Relaxed structures from a DFT study of C on Sb's site in GaSb (F-43m)

They can include metastable forms and reference structures, such as a clean host or a free molecule. Learned potentials proposed many of the starting structures, and made any amorphous part.

A periodic cell (CGa27Sb26, charge -1), relaxed in r2SCAN+rVV10:
54
Lattice="9.157 0 -9.157 0 9.157 -9.157 9.157 9.157 0" pbc="T T T"
Ga 9.479 9.47 -17.992
Ga 11.907 11.884 -18.009
C 10.682 10.705 -16.781
Sb 13.661 13.662 -16.841
Sb 16.875 16.874 -16.794
Ga 11.893 9.469 -15.585
Ga 9.455 11.89 -15.567
Ga 15.229 12.224 -15.261
Ga 12.212 15.218 -15.259
Ga 9.146 6.118 -15.246
Ga 6.12 9.147 -15.249
Sb 10.698 7.714 -13.821
Sb 7.705 10.703 -13.812
Sb 13.655 10.657 -13.82
Sb 10.63 13.665 -13.811
Sb 16.786 13.723 -13.734
Sb 13.728 16.775 -13.743
Ga 9.155 3.067 -12.176
Ga 12.202 6.125 -12.21
Ga 3.068 9.146 -12.189
Ga 9.146 9.145 -12.23
Ga 15.264 9.193 -12.21
Ga 6.108 12.207 -12.21
Ga 12.212 12.226 -12.247
Ga 15.263 15.258 -12.21
Sb 7.641 7.618 -10.677
Sb 13.74 7.649 -10.681
Sb 10.684 10.687 -10.704
Sb 7.637 13.744 -10.679
Sb 13.737 13.724 -10.687
Sb 10.736 4.504 -10.61
Sb 4.509 10.705 -10.608
Sb 16.871 10.659 -10.599
Sb 10.676 16.869 -10.599
Ga 6.134 3.065 -9.16
Ga 3.07 6.119 -9.169
Ga 9.159 6.061 -9.161
Ga 6.093 9.148 -9.171
Ga 12.2 9.168 -9.15
Ga 9.165 12.205 -9.153
Ga 15.269 6.124 -9.143
Sb 7.705 4.505 -7.587
Sb 10.685 7.611 -7.632
Sb 4.499 7.718 -7.622
Sb 7.616 10.687 -7.63
Sb 13.751 10.686 -7.631
Sb 10.684 13.753 -7.631
Ga 6.105 6.124 -6.117
Ga 9.17 9.168 -6.115
Ga 12.204 12.206 -6.109
Sb 4.576 4.588 -4.582
Sb 7.634 7.649 -4.581
Sb 10.685 10.686 -4.558
Ga 9.17 6.125 -3.049

A periodic cell (CGa27Sb26, charge -2, atomic moments summing to 0.6 μB), relaxed in r2SCAN+rVV10:
54
Lattice="9.157 0 -9.157 0 9.157 -9.157 9.157 9.157 0" pbc="T T T"
Ga 9.481 9.458 -17.985
Ga 11.884 11.828 -18.013
Sb 13.641 13.651 -16.875
C 10.684 10.686 -16.788
Sb 16.866 16.875 -16.803
Ga 11.862 9.458 -15.615
Ga 9.455 11.833 -15.59
Ga 15.211 12.229 -15.276
Ga 12.208 15.201 -15.266
Ga 9.143 6.127 -15.246
Ga 6.131 9.152 -15.235
Sb 10.705 7.723 -13.821
Sb 13.638 10.646 -13.838
Sb 7.71 10.735 -13.814
Sb 10.595 13.656 -13.833
Sb 16.785 13.714 -13.741
Sb 13.721 16.77 -13.748
Ga 12.198 12.231 -12.268
Ga 9.161 3.076 -12.161
Ga 12.178 6.119 -12.224
Ga 9.128 9.146 -12.246
Ga 3.081 9.151 -12.175
Ga 15.257 9.204 -12.216
Ga 6.095 12.182 -12.22
Ga 15.259 15.251 -12.214
Sb 7.643 7.607 -10.677
Sb 13.732 7.643 -10.694
Sb 10.677 10.686 -10.715
Sb 7.619 13.743 -10.697
Sb 13.729 13.714 -10.688
Sb 10.761 4.495 -10.59
Sb 4.507 10.734 -10.6
Sb 16.872 10.651 -10.594
Sb 10.665 16.873 -10.603
Ga 6.148 3.076 -9.152
Ga 9.157 6.043 -9.159
Ga 3.071 6.128 -9.171
Ga 6.079 9.146 -9.187
Ga 12.201 9.171 -9.157
Ga 9.156 12.213 -9.165
Ga 15.266 6.124 -9.144
Sb 7.723 4.495 -7.556
Sb 10.683 7.611 -7.635
Sb 4.498 7.727 -7.613
Sb 7.609 10.686 -7.64
Sb 13.755 10.687 -7.63
Sb 10.682 13.754 -7.633
Ga 6.089 6.118 -6.136
Ga 9.163 9.169 -6.113
Ga 12.205 12.208 -6.104
Sb 4.58 4.592 -4.577
Sb 7.621 7.643 -4.585
Sb 10.684 10.685 -4.552
Ga 9.171 6.126 -3.049

A periodic cell (CGa64Sb63, charge -1), relaxed in r2SCAN+rVV10:
128
Lattice="-12.2093 0 12.2093 0 12.2093 12.2093 -12.2093 12.2093 0" pbc="T T T"
Ga -6.1 6.102 0.001
Ga -12.215 9.182 3.064
Ga -15.235 12.196 3.063
Sb -10.661 10.78 4.479
Sb -13.639 13.75 4.482
Sb -4.574 4.572 4.573
Sb -7.637 7.635 4.571
Ga -12.209 6.102 6.11
Ga -6.107 6.105 6.102
Ga -9.171 9.204 6.057
Ga -18.31 12.198 6.111
Ga -12.216 12.198 6.076
Ga -15.217 15.245 6.058
Sb -7.635 4.573 7.635
Sb -10.67 7.627 7.629
Sb -4.579 7.63 7.63
Sb -13.732 10.679 7.624
Sb -7.635 10.689 7.621
Sb -16.789 13.741 7.63
Sb -10.684 13.731 7.608
Sb -13.732 16.78 7.623
Ga -12.204 15.25 9.149
Ga -12.213 3.054 9.184
Ga -9.171 6.054 9.205
Ga -12.211 9.145 9.153
Ga -6.106 9.16 9.156
Ga -21.356 12.198 9.187
Ga -15.267 12.201 9.151
Ga -9.167 12.213 9.15
Ga -18.361 15.247 9.203
Ga -15.261 18.313 9.158
Sb -13.732 7.618 10.686
Sb -7.634 7.622 10.685
Sb -16.794 10.68 10.687
Sb -10.684 10.675 10.68
Sb -4.571 10.687 10.687
Sb -13.737 13.729 10.679
Sb -7.63 13.732 10.68
Sb -16.794 16.781 10.687
Sb -10.684 16.785 10.681
Sb -13.73 19.845 10.689
Sb -10.665 4.475 10.781
Sb -19.935 13.753 10.781
Ga -15.237 3.053 12.206
Ga -12.215 6.071 12.204
Ga -15.266 9.145 12.208
Ga -9.165 9.145 12.216
Ga -21.356 9.183 12.204
Ga -18.341 12.2 12.203
Ga -12.211 12.203 12.207
Ga -6.101 12.213 12.216
Ga -15.267 15.25 12.214
Ga -9.157 15.258 12.209
Ga -18.364 18.262 12.222
Ga -12.202 18.317 12.216
Ga -15.214 21.413 12.224
Ga -24.095 12.528 12.534
Ga -21.69 14.934 12.532
Sb -16.789 7.627 13.748
Sb -10.682 7.605 13.736
Sb -13.737 10.675 13.734
Sb -7.628 10.675 13.735
C -22.895 13.739 13.734
Sb -16.807 13.732 13.734
Sb -10.682 13.728 13.736
Sb -4.559 13.728 13.738
Sb -19.938 16.683 13.72
Sb -13.736 16.785 13.735
Sb -7.629 16.783 13.738
Sb -16.789 19.835 13.72
Sb -10.683 19.86 13.735
Sb -13.636 22.986 13.719
Sb -13.639 4.475 13.751
Sb -19.937 10.779 13.757
Ga -21.694 12.531 14.934
Ga -24.099 14.933 14.937
Ga -15.215 6.054 15.247
Ga -18.362 9.204 15.249
Ga -12.203 9.146 15.254
Ga -15.267 12.213 15.252
Ga -9.154 12.201 15.265
Ga -6.1 15.248 15.257
Ga -18.342 15.265 15.269
Ga -12.21 15.259 15.263
Ga -21.36 18.279 15.27
Ga -15.268 18.313 15.261
Ga -9.166 18.316 15.253
Ga -18.311 21.354 15.263
Sb -19.943 13.716 16.685
Sb -22.911 16.684 16.688
Sb -13.734 7.622 16.783
Sb -16.796 10.689 16.783
Sb -10.683 10.675 16.79
Sb -13.737 13.733 16.789
Sb -7.627 13.727 16.793
Sb -16.792 16.781 16.785
Sb -10.681 16.783 16.79
Sb -19.843 19.828 16.785
Sb -13.73 19.836 16.784
Sb -16.782 22.885 16.786
Ga -15.263 9.16 18.313
Ga -18.366 12.226 18.262
Ga -12.203 12.213 18.318
Ga -9.163 15.248 18.321
Ga -21.361 15.266 18.285
Ga -15.267 15.258 18.319
Ga -24.408 18.263 18.264
Ga -18.313 18.31 18.315
Ga -21.366 21.354 18.319
Ga -15.26 21.356 18.314
Sb -13.732 10.687 19.847
Sb -16.789 13.717 19.838
Sb -19.843 16.781 19.835
Sb -13.731 16.779 19.846
Sb -22.908 19.834 19.839
Sb -16.787 19.834 19.842
Sb -19.843 22.885 19.848
Sb -10.68 13.727 19.861
Ga -15.212 12.224 21.416
Ga -18.31 15.258 21.361
Ga -21.367 18.313 21.361
Ga -15.262 18.307 21.367
Ga -24.405 21.412 21.414
Ga -18.314 21.357 21.37
Sb -16.783 16.778 22.896
Sb -19.845 19.836 22.898
Sb -13.634 13.717 22.994
Sb -22.911 22.986 22.991

A periodic cell (CGa27Sb26, charge -1), relaxed in HSE06:
54
Lattice="9.157 0 -9.157 0 9.157 -9.157 9.157 9.157 0" pbc="T T T"
Ga 9.479 9.47 -17.991
Ga 11.907 11.887 -18.008
C 10.686 10.704 -16.785
Sb 13.664 13.666 -16.826
Sb 16.868 16.869 -16.791
Ga 11.892 9.469 -15.584
Ga 9.46 11.888 -15.569
Ga 15.237 12.219 -15.261
Ga 12.212 15.226 -15.259
Ga 9.146 6.114 -15.246
Ga 6.119 9.145 -15.248
Sb 10.693 7.709 -13.815
Sb 7.7 10.701 -13.809
Sb 13.658 10.666 -13.816
Sb 10.643 13.667 -13.811
Sb 16.786 13.726 -13.735
Sb 13.732 16.776 -13.741
Ga 9.156 3.065 -12.182
Ga 12.204 6.12 -12.209
Ga 3.069 9.144 -12.193
Ga 9.146 9.144 -12.229
Ga 15.265 9.191 -12.209
Ga 6.107 12.21 -12.207
Ga 12.211 12.221 -12.24
Ga 15.263 15.255 -12.21
Sb 7.636 7.621 -10.683
Sb 13.738 7.65 -10.683
Sb 10.682 10.685 -10.701
Sb 7.637 13.747 -10.679
Sb 13.736 13.726 -10.688
Sb 10.721 4.51 -10.61
Sb 4.51 10.699 -10.61
Sb 16.868 10.671 -10.602
Sb 10.681 16.869 -10.603
Ga 6.129 3.063 -9.16
Ga 3.068 6.114 -9.17
Ga 9.156 6.07 -9.161
Ga 6.095 9.145 -9.17
Ga 12.202 9.167 -9.15
Ga 9.166 12.206 -9.154
Ga 15.266 6.121 -9.145
Sb 7.704 4.508 -7.598
Sb 10.684 7.62 -7.633
Sb 4.5 7.713 -7.628
Sb 7.621 10.687 -7.634
Sb 13.748 10.686 -7.629
Sb 10.684 13.752 -7.631
Ga 6.107 6.121 -6.115
Ga 9.168 9.167 -6.112
Ga 12.205 12.205 -6.108
Sb 4.577 4.589 -4.584
Sb 7.633 7.65 -4.579
Sb 10.686 10.686 -4.563
Ga 9.171 6.122 -3.05

A periodic cell (CGa27Sb26, charge -2, net moment 1 μB), relaxed in HSE06:
54
Lattice="9.157 0 -9.157 0 9.157 -9.157 9.157 9.157 0" pbc="T T T"
Ga 15.265 15.276 -18.301
Ga 9.481 9.457 -17.986
Ga 11.884 11.823 -18.011
Sb 13.644 13.654 -16.863
C 10.684 10.68 -16.789
Sb 16.86 16.871 -16.8
Ga 11.865 9.458 -15.612
Ga 9.456 11.826 -15.591
Ga 15.219 12.224 -15.277
Ga 12.208 15.208 -15.266
Ga 9.142 6.122 -15.246
Ga 6.132 9.153 -15.233
Sb 10.698 7.719 -13.819
Sb 7.706 10.737 -13.813
Sb 13.645 10.657 -13.832
Sb 10.609 13.657 -13.831
Sb 16.782 13.717 -13.739
Sb 13.723 16.774 -13.747
Ga 12.197 12.226 -12.26
Ga 9.163 3.072 -12.169
Ga 12.182 6.115 -12.223
Ga 9.128 9.149 -12.246
Ga 3.082 9.152 -12.176
Ga 15.258 9.201 -12.214
Ga 6.097 12.177 -12.217
Ga 15.259 15.253 -12.214
Sb 7.639 7.615 -10.68
Sb 13.733 7.644 -10.694
Sb 10.673 10.685 -10.708
Sb 7.619 13.746 -10.698
Sb 13.732 13.718 -10.691
Sb 10.748 4.5 -10.596
Sb 4.507 10.735 -10.604
Sb 16.868 10.664 -10.6
Sb 10.669 16.869 -10.609
Ga 6.14 3.072 -9.15
Ga 3.07 6.123 -9.172
Ga 9.155 6.051 -9.16
Ga 6.077 9.148 -9.187
Ga 12.203 9.168 -9.158
Ga 9.154 12.214 -9.166
Sb 7.716 4.5 -7.568
Sb 10.681 7.62 -7.635
Sb 4.5 7.721 -7.619
Sb 7.615 10.685 -7.643
Sb 13.749 10.685 -7.626
Sb 10.681 13.753 -7.635
Ga 3.05 3.054 -6.104
Ga 6.09 6.115 -6.132
Ga 9.162 9.167 -6.11
Sb 4.582 4.59 -4.575
Sb 7.621 7.644 -4.583
Sb 10.689 10.684 -4.559
Ga 9.172 6.12 -3.052

A periodic cell (CGa27Sb26, net moment 1 μB), relaxed in HSE06:
54
Lattice="9.157 0 -9.157 0 9.157 -9.157 9.157 9.157 0" pbc="T T T"
Ga 9.479 9.474 -17.991
Ga 11.904 11.889 -18.005
C 10.687 10.697 -16.785
Sb 13.662 13.657 -16.828
Sb 16.867 16.861 -16.794
Ga 11.892 9.472 -15.584
Ga 9.464 11.889 -15.573
Ga 15.233 12.227 -15.26
Ga 12.211 15.233 -15.262
Ga 9.146 6.122 -15.246
Ga 6.121 9.155 -15.244
Sb 10.696 7.702 -13.813
Sb 7.699 10.704 -13.807
Sb 13.657 10.652 -13.818
Sb 10.642 13.659 -13.813
Sb 16.786 13.716 -13.735
Sb 13.73 16.768 -13.741
Ga 9.156 3.072 -12.178
Ga 6.106 6.106 -12.21
Ga 12.201 6.125 -12.206
Ga 3.072 9.155 -12.189
Ga 9.142 9.154 -12.231
Ga 15.265 9.195 -12.209
Ga 12.212 12.228 -12.245
Sb 7.636 7.612 -10.681
Sb 13.736 7.645 -10.682
Sb 10.679 10.679 -10.702
Sb 7.635 13.745 -10.681
Sb 13.736 13.716 -10.688
Sb 10.722 4.501 -10.608
Sb 4.513 10.704 -10.612
Sb 16.87 10.657 -10.602
Sb 10.677 16.86 -10.605
Ga 6.133 3.07 -9.161
Ga 3.069 6.122 -9.17
Ga 9.157 6.075 -9.159
Ga 6.091 9.154 -9.173
Ga 12.202 9.177 -9.151
Ga 9.162 12.217 -9.157
Ga 15.263 6.127 -9.143
Sb 7.706 4.499 -7.596
Sb 10.684 7.616 -7.633
Sb 4.503 7.703 -7.623
Sb 7.619 10.68 -7.636
Sb 13.75 10.679 -7.628
Sb 10.685 13.743 -7.631
Ga 3.052 3.06 -6.104
Ga 6.11 6.125 -6.117
Ga 9.168 9.176 -6.113
Sb 4.579 4.586 -4.581
Sb 7.635 7.645 -4.58
Sb 10.689 10.678 -4.561
Ga 6.108 3.058 -3.051
Ga 9.173 6.127 -3.053

A periodic cell (CGa27Sb26, charge -1), relaxed in DD-RSH-CAM:
54
Lattice="9.157 0 -9.157 0 9.157 -9.157 9.157 9.157 0" pbc="T T T"
Ga 9.479 9.47 -17.992
Ga 11.907 11.884 -18.009
C 10.682 10.705 -16.781
Sb 13.661 13.662 -16.841
Sb 16.875 16.874 -16.794
Ga 11.893 9.469 -15.585
Ga 9.455 11.89 -15.567
Ga 15.229 12.224 -15.261
Ga 12.212 15.218 -15.259
Ga 9.146 6.118 -15.246
Ga 6.12 9.147 -15.249
Sb 10.698 7.714 -13.821
Sb 7.705 10.703 -13.812
Sb 13.655 10.657 -13.82
Sb 10.63 13.665 -13.811
Sb 16.786 13.723 -13.734
Sb 13.728 16.775 -13.743
Ga 9.155 3.067 -12.176
Ga 12.202 6.125 -12.21
Ga 3.068 9.146 -12.189
Ga 9.146 9.145 -12.23
Ga 15.264 9.193 -12.21
Ga 6.108 12.207 -12.21
Ga 12.212 12.226 -12.247
Ga 15.263 15.258 -12.21
Sb 7.641 7.618 -10.677
Sb 13.74 7.649 -10.681
Sb 10.684 10.687 -10.704
Sb 7.637 13.744 -10.679
Sb 13.737 13.724 -10.687
Sb 10.736 4.504 -10.61
Sb 4.509 10.705 -10.608
Sb 16.871 10.659 -10.599
Sb 10.676 16.869 -10.599
Ga 6.134 3.065 -9.16
Ga 3.07 6.119 -9.169
Ga 9.159 6.061 -9.161
Ga 6.093 9.148 -9.171
Ga 12.2 9.168 -9.15
Ga 9.165 12.205 -9.153
Ga 15.269 6.124 -9.143
Sb 7.705 4.505 -7.587
Sb 10.685 7.611 -7.632
Sb 4.499 7.718 -7.622
Sb 7.616 10.687 -7.63
Sb 13.751 10.686 -7.631
Sb 10.684 13.753 -7.631
Ga 6.105 6.124 -6.117
Ga 9.17 9.168 -6.115
Ga 12.204 12.206 -6.109
Sb 4.576 4.588 -4.582
Sb 7.634 7.649 -4.581
Sb 10.685 10.686 -4.558
Ga 9.17 6.125 -3.049

A periodic cell (CGa27Sb26, charge -2, net moment 1 μB), relaxed in DD-RSH-CAM:
54
Lattice="9.157 0 -9.157 0 9.157 -9.157 9.157 9.157 0" pbc="T T T"
Ga 9.481 9.458 -17.985
Ga 11.884 11.828 -18.013
Sb 13.641 13.651 -16.875
C 10.684 10.686 -16.788
Sb 16.866 16.875 -16.803
Ga 11.862 9.458 -15.615
Ga 9.455 11.833 -15.59
Ga 15.211 12.229 -15.276
Ga 12.208 15.201 -15.266
Ga 9.143 6.127 -15.246
Ga 6.131 9.152 -15.235
Sb 10.705 7.723 -13.821
Sb 13.638 10.646 -13.838
Sb 7.71 10.735 -13.814
Sb 10.595 13.656 -13.833
Sb 16.785 13.714 -13.741
Sb 13.721 16.77 -13.748
Ga 12.198 12.231 -12.268
Ga 9.161 3.076 -12.161
Ga 12.178 6.119 -12.224
Ga 9.128 9.146 -12.246
Ga 3.081 9.151 -12.175
Ga 15.257 9.204 -12.216
Ga 6.095 12.182 -12.22
Ga 15.259 15.251 -12.214
Sb 7.643 7.607 -10.677
Sb 13.732 7.643 -10.694
Sb 10.677 10.686 -10.715
Sb 7.619 13.743 -10.697
Sb 13.729 13.714 -10.688
Sb 10.761 4.495 -10.59
Sb 4.507 10.734 -10.6
Sb 16.872 10.651 -10.594
Sb 10.665 16.873 -10.603
Ga 6.148 3.076 -9.152
Ga 9.157 6.043 -9.159
Ga 3.071 6.128 -9.171
Ga 6.079 9.146 -9.187
Ga 12.201 9.171 -9.157
Ga 9.156 12.213 -9.165
Ga 15.266 6.124 -9.144
Sb 7.723 4.495 -7.556
Sb 10.683 7.611 -7.635
Sb 4.498 7.727 -7.613
Sb 7.609 10.686 -7.64
Sb 13.755 10.687 -7.63
Sb 10.682 13.754 -7.633
Ga 6.089 6.118 -6.136
Ga 9.163 9.169 -6.113
Ga 12.205 12.208 -6.104
Sb 4.58 4.592 -4.577
Sb 7.621 7.643 -4.585
Sb 10.684 10.685 -4.552
Ga 9.171 6.126 -3.049

A periodic cell (CGa27Sb26, net moment 1 μB), relaxed in DD-RSH-CAM:
54
Lattice="9.157 0 -9.157 0 9.157 -9.157 9.157 9.157 0" pbc="T T T"
Ga 9.479 9.473 -17.992
Ga 11.906 11.887 -18.007
C 10.686 10.7 -16.785
Sb 13.659 13.655 -16.84
Sb 16.874 16.866 -16.793
Ga 11.892 9.471 -15.584
Ga 9.461 11.888 -15.571
Ga 15.228 12.232 -15.261
Ga 12.21 15.226 -15.261
Ga 9.147 6.124 -15.247
Ga 6.121 9.157 -15.245
Sb 10.696 7.706 -13.818
Sb 13.654 10.648 -13.821
Sb 7.703 10.704 -13.809
Sb 10.63 13.656 -13.815
Sb 16.787 13.714 -13.735
Sb 13.729 16.765 -13.742
Ga 9.155 3.075 -12.174
Ga 6.105 6.107 -12.211
Ga 12.198 6.131 -12.207
Ga 3.072 9.156 -12.189
Ga 9.141 9.154 -12.231
Ga 15.265 9.2 -12.211
Ga 12.211 12.233 -12.249
Sb 7.639 7.607 -10.678
Sb 13.739 7.644 -10.681
Sb 10.681 10.679 -10.706
Sb 7.636 13.743 -10.681
Sb 13.736 13.715 -10.687
Sb 10.735 4.496 -10.606
Sb 4.51 10.704 -10.608
Sb 16.872 10.65 -10.598
Sb 10.677 16.863 -10.599
Ga 6.136 3.074 -9.162
Ga 3.069 6.124 -9.169
Ga 9.159 6.068 -9.159
Ga 6.092 9.155 -9.175
Ga 12.2 9.178 -9.151
Ga 9.162 12.216 -9.156
Ga 15.266 6.132 -9.14
Sb 7.708 4.494 -7.585
Sb 10.685 7.607 -7.632
Sb 4.5 7.71 -7.621
Sb 7.615 10.68 -7.633
Sb 13.753 10.679 -7.63
Sb 10.685 13.741 -7.631
Ga 3.051 3.059 -6.106
Ga 6.107 6.129 -6.12
Ga 9.169 9.178 -6.115
Sb 4.577 4.586 -4.58
Sb 7.634 7.644 -4.582
Sb 10.687 10.679 -4.558
Ga 6.107 3.056 -3.051
Ga 9.173 6.133 -3.052
